Trigonal Pb3CGe2 from first principles

This crystal was built from Si3CGe2 (P3m1; itself made from SiGe by substitution) by replacing Si by Pb.

How was it computed?
Our DFT code relaxed the cell in PBE, with our DFT code's soft PAW datasets, plane waves to 420 eV, Gaussian smearing of 0.1 eV. A copy was also relaxed with the machine-learned potential PET-OMat-S and LAK (VASP).

Computing times, on virtual CPUs of a shared Intel Xeon (Granite Rapids) server
Method | k-points | One run
PBE (our DFT code) | 10×10×3 | 74 s on 1 CPU
LAK (VASP) | 10×10×3 | not given
PET-OMat-S | n/a | under 1 s on 1 CPU
One run is the wall time to compute the 6-atom cell from scratch, at fixed geometry with those k-points, plus any analysis of its bands, orbitals and charges, which differs between methods.

The density of states is a broadened average over interpolated bands, and can be 20% or more from the value at the Fermi level itself. The formation energy's elemental references include diamond-cubic C.

What does the calculation predict?
Formation energy (eV/atom): PBE gives 0.772, PET-OMat-S gives 0.773, LAK gives 0.759
Volume per atom (Å³): PBE gives 28.67, PET-OMat-S gives 28.66, LAK gives 29.77
Bulk modulus (GPa): PBE gives 42, PET-OMat-S gives 42
Density of states at E_F (states/eV per atom): PBE gives 0.28, LAK gives 0.23
Shear modulus (GPa): PBE gives 18, PET-OMat-S gives 17

It has no band gap in PBE, and the states at the Fermi level are mainly Ge p, Pb p and C p. Local-orbital LDA in the program CP2K disagrees on the volume per atom, giving 25.12 Å³.

What is known of its stability?
At 0 K, PBE finds no imaginary vibration at the zone centre. In PBE it is unstable against its elements.

Where are the atoms?
{"space_group": "P3m1 (No. 156)", "abc_angstrom": [4.291, 4.291, 10.789], "angles": [90, 90, 120], "sites": [["C", "1c", 0.6667, 0.3333, 0.086], ["Pb", "1a", 0, 0, 0.0279], ["Pb", "1c", 0.6667, 0.3333, 0.2998], ["Pb", "1b", 0.3333, 0.6667, 0.6629], ["Ge", "1b", 0.3333, 0.6667, 0.4074], ["Ge", "1a", 0, 0, 0.766]]}